Relaxed structures: KAlSbH

In KAlSbH, a fraction x of the Al atoms was replaced by Ga. Every composition used one cell of 12 atoms with 3 of these sites, and the atoms and the lattice relaxed.

KAlSbH (R3m), relaxed in LDA (CP2K):
{"group": "R3m", "cell": {"a": 4.284, "c": 18.356}, "sites": [["Al", "3a", 0, 0, 0.5198], ["H", "3a", 0, 0, 0.6093], ["K", "3a", 0, 0, 0.9995], ["Sb", "3a", 0, 0, 0.8026]]}

K3Al2GaSb3H3 (Cm), relaxed in PBEsol (our DFT code):
{"group": "Cm", "cell": {"a": 7.484, "b": 12.962, "c": 6.746, "beta": 111.7}, "sites": [["Al", "4b", 0.4802, 0.3334, 0.4404], ["Ga", "2a", 0.4789, 0, 0.4372], ["H", "2a", 0.391, 0, 0.1751], ["H", "4b", 0.3916, 0.3338, 0.1738], ["K", "2a", 0.0002, 0, 0.0022], ["K", "4b", 0.0011, 0.3329, 0.0024], ["Sb", "2a", 0.1993, 0, 0.5914], ["Sb", "4b", 0.1956, 0.3344, 0.59]]}

K3Al2GaSb3H3 (Cm), relaxed in LDA (CP2K):
{"group": "Cm", "cell": {"a": 7.399, "b": 12.817, "c": 6.594, "beta": 112.0}, "sites": [["Al", "4b", 0.4803, 0.3335, 0.4404], ["Ga", "2a", 0.4783, 0, 0.4357], ["H", "2a", 0.3891, 0, 0.1707], ["H", "4b", 0.391, 0.3339, 0.1718], ["K", "2a", 0.4998, 0.5, 0.0033], ["K", "4b", 0.0017, 0.3329, 0.0034], ["Sb", "2a", 0.2, 0, 0.5942], ["Sb", "4b", 0.1966, 0.3342, 0.5921]]}

K3AlGa2Sb3H3 (Cm), relaxed in PBEsol (our DFT code):
{"group": "Cm", "cell": {"a": 7.461, "b": 12.923, "c": 6.741, "beta": 111.64}, "sites": [["Al", "2a", 0.3134, 0.5, 0.4399], ["Ga", "4b", 0.3122, 0.1667, 0.4367], ["H", "2a", 0.225, 0.5, 0.1731], ["H", "4b", 0.2245, 0.167, 0.1743], ["K", "2a", 0.3352, 0, 0.0043], ["K", "4b", 0.3346, 0.3337, 0.0042], ["Sb", "2a", 0.0276, 0.5, 0.5897], ["Sb", "4b", 0.0314, 0.1678, 0.5908]]}

K3AlGa2Sb3H3 (Cm), relaxed in LDA (CP2K):
{"group": "Cm", "cell": {"a": 7.38, "b": 12.783, "c": 6.587, "beta": 111.95}, "sites": [["Al", "2a", 0.3137, 0.5, 0.4403], ["Ga", "4b", 0.3118, 0.1668, 0.4357], ["H", "2a", 0.2247, 0.5, 0.1714], ["H", "4b", 0.2229, 0.167, 0.1704], ["K", "2a", 0.3362, 0, 0.0053], ["K", "4b", 0.3345, 0.3338, 0.0052], ["Sb", "2a", 0.0288, 0.5, 0.5921], ["Sb", "4b", 0.0323, 0.1677, 0.5937]]}

KGaSbH (R3m), relaxed in r2SCAN (our DFT code):
{"group": "R3m", "cell": {"a": 4.32, "c": 19.042}, "sites": [["Ga", "3a", 0, 0, 0.4788], ["H", "3a", 0, 0, 0.393], ["K", "3a", 0, 0, 0.0014], ["Sb", "3a", 0, 0, 0.1955]]}

KGaSbH (R3m), relaxed in PBEsol (our DFT code):
{"group": "R3m", "cell": {"a": 4.294, "c": 18.782}, "sites": [["Ga", "3a", 0, 0, 0.5212], ["H", "3a", 0, 0, 0.6088], ["K", "3a", 0, 0, 0.9979], ["Sb", "3a", 0, 0, 0.8033]]}

KGaSbH (started in R3m), relaxed in LDA (CP2K):
{"group": "Cm", "cell": {"a": 7.36, "b": 4.249, "c": 6.579, "beta": 111.91}, "sites": [["Ga", "2a", 0.4786, 0, 0.4357], ["H", "2a", 0.39, 0, 0.1701], ["K", "2a", 0.0024, 0, 0.0072], ["Sb", "2a", 0.1978, 0, 0.5934]]}
